CaFeH3 (Pm-3m)

CaFeH3 was built from CaNiH3 (Pm-3m) by replacing Ni by Fe.

Quantum ESPRESSO relaxed the cell in PBEsol, with GBRV 1.5 ultrasoft PBEsol pseudopotentials, cutoffs of 45 Ry for the orbitals and 360 Ry for the density, and Gaussian smearing of 0.1 eV. A copy was also relaxed with the machine-learned potential SevenNet-l3i5, r2SCAN (VASP) and LDA (GPAW).

Computing times, on virtual CPUs of a shared server
Method | k-points | One run
PBEsol (Quantum ESPRESSO) | 10×10×10 | 79 s on 1 CPU
LDA (GPAW) | 10×10×10 | not given
r2SCAN (VASP) | 10×10×10 | not given
SevenNet-l3i5 | n/a | under 1 s on 1 CPU
One run is the wall time to compute the 5-atom cell from scratch, at fixed geometry with those k-points, plus any analysis of its bands, orbitals and charges, which differs between methods.

The density of states is a broadened average over interpolated bands, and can be 20% or more from the value at the Fermi level itself. The orbitals' densities at the program's own Fermi level add up to more than the PBEsol density of states. Two such values in three are over 10% too low, and some by half. Bulk CaFeH3 was computed with parallel spins. At its relaxed geometry under PBEsol, the lower of two antiparallel starts ends about 75 meV per magnetic atom higher, and no other order was tried.

Formation energy (eV/atom): PBEsol gives −0.404, SevenNet-l3i5 gives −0.302, r2SCAN gives −0.356, LDA gives −0.518
Spin moment per atom (μB): PBEsol gives 0.21, r2SCAN gives 0.20, LDA gives 0.18
Volume per atom (Å³): PBEsol gives 8.29, SevenNet-l3i5 gives 8.75, r2SCAN gives 8.56, LDA gives 8.03
Bulk modulus (GPa): SevenNet-l3i5 gives 113
Density of states at E_F (states/eV per atom): PBEsol gives 0.24, r2SCAN gives 0.16, LDA gives 0.33
Shear modulus (GPa): SevenNet-l3i5 gives 36
Highest phonon at Γ (cm⁻¹): PBEsol gives 1454, SevenNet-l3i5 gives 953

It has no band gap in PBEsol, and the states at the Fermi level are mainly Fe d.

At 0 K, PBEsol finds no imaginary vibration at the zone centre.

The crystal is cubic, Pm-3m (No. 221), with a = 3.461 Å. Its sites are H 3d (0, 0, 1/2); Ca 1b (1/2, 1/2, 1/2); Fe 1a (0, 0, 0).